Crystal record: KBaI2Br (P4/mmm)

KBaI2Br was built from CsPbI2Br (Amm2; itself made from CsPbI3 by substitution) by replacing Cs by K, then relaxing it anew from a structure of space group P4/mmm, then replacing Pb by Cd, then replacing Cd by Ba.

The geometry is from PBEsol (GPAW, 550 eV cutoff) under symmetry constraints. Values from the machine-learned potential SevenNet-0, SCAN (VASP) and AM05 (VASP) follow a separate relaxation.

Computing times, on virtual CPUs of a shared server
Method | k-points | One run
PBEsol (GPAW) | 7×7×8 | 4.5 min on 2 CPUs
AM05 (VASP) | 7×7×8 | not given
SCAN (VASP) | 7×7×8 | not given
SevenNet-0 | n/a | under 1 s on 1 CPU
One run is the wall time to compute the 5-atom cell from scratch, at fixed geometry with those k-points, plus any analysis of its bands, orbitals and charges, which differs between methods.

A machine-learned potential finds that this structure, once disturbed, distorts and gains at least 125 meV per atom. Spin-orbit coupling is left out of the properties listed below, though the crystal holds I. The formation energy's elemental references include the Br2 molecule and the I2 molecule.

The crystal is tetragonal (P4/mmm). Its primitive cell in POSCAR format:
KBaI2Br
1.0
6.6659 0 0
0 6.6659 0
0 0 6.1494
Br I K Ba
1 2 1 1
Direct
0 0 0.5
0 0.5 0
0.5 0 0
0.5 0.5 0.5
0 0 0

Ba has 2 Br at 3.07 and 4 I at 3.33 Å.

Property | Method and value
Band gap (eV) | PBEsol gives 3.21, SCAN gives 3.81, AM05 gives 3.42
Formation energy (eV/atom) | PBEsol gives −1.792, SevenNet-0 gives −1.795, AM05 gives −1.732
Volume per atom (Å³) | PBEsol gives 54.65, SevenNet-0 gives 55.14, SCAN gives 56.08, AM05 gives 55.97
Bulk modulus (GPa) | SevenNet-0 gives 24
Harmonic-mean electron mass (m_e) | PBEsol gives 0.426, AM05 gives 0.442
Shear modulus (GPa) | SevenNet-0 gives 5

In PBEsol the gap is indirect; the valence edge is mainly I p; the conduction edge is mainly I s and K s.

At 0 K, PBEsol finds it unstable, with imaginary vibration at the zone centre (down to 55i cm⁻¹).